Au4H4SeS3 (Cm)

This crystal was built from AuHS (Aem2) by replacing 25% of the S by Se in an ordered pattern.

Method
We optimised the atoms and lattice with plane-wave rVV10 in our DFT code, keeping the symmetry. We then ran G0W0@PBEsol (VASP) on the result.

Computing times, on virtual CPUs of a shared Intel Xeon server
Method | k-points | One run
rVV10 (our DFT code) | 5×5×5 | 4.2 min on 1 CPU
r2SCAN+D3(BJ) (our DFT code) | 5×5×5 | 3 min on 1 CPU
TASK (GPAW) | 5×5×5 | not given
HSE06+D3(BJ) (our DFT code) | 3×3×3 | 4.7 min on 1 CPU
G0W0@PBEsol (VASP) | 2×2×2 | not given
evGW0@r2SCAN (VASP) | 2×2×2 | not given
One run is the wall time to compute the 12-atom cell from scratch, at fixed geometry with those k-points, plus any analysis of its bands, orbitals and charges, which differs between methods. Semilocal runs correct the energies, forces and stresses of HSE06+D3(BJ) (our DFT code) for a coarse k-mesh, and a single run's time leaves them out.

The G0W0@PBEsol k-mesh misses a band edge, which was reached by a step of 0.20 eV along the rVV10 bands. The formation energy's elemental references include the S8 molecule. The geometry comes from the rVV10 functional, which tends to make lattice constants too large, by up to about 3%. A review of the runs doubts the band gap from G0W0@PBEsol (VASP) and evGW0@r2SCAN (VASP), as the step to a band edge, which was taken from another method's bands, may not hold here.

Properties
Band gap (eV): rVV10 gives 1.62, G0W0@PBEsol gives 2.69
Formation energy (eV/atom): rVV10 gives −0.127
Volume per atom (Å³): rVV10 gives 19.27
Bulk modulus (GPa): rVV10 gives 23

In rVV10 the gap is indirect; the valence edge is mainly Au d, Au s and S p. The self-consistent evGW0@r2SCAN in the program VASP gives a band gap of 2.98 eV.

Stability
At 0 K, rVV10 finds no imaginary vibration at the zone centre.

Structure
{"space_group": "Cm (No. 8)", "abc_angstrom": [11.775, 7.3, 6.366], "angles": [90, 122.3, 90], "sites": [["H", "2a", 0.0482, 0, 0.51], ["H", "2a", 0.5519, 0, 0.9875], ["H", "2a", 0.4471, 0, 0.3831], ["H", "2a", 0.9475, 0, 0.8899], ["Se", "2a", 0.0919, 0, 0.3268], ["S", "2a", 0.6012, 0, 0.8355], ["S", "2a", 0.3991, 0, 0.1343], ["S", "2a", 0.9055, 0, 0.6438], ["Au", "4b", 0.2504, 0.2503, 0.9986], ["Au", "4b", 0.2534, 0.255, 0.5007]]}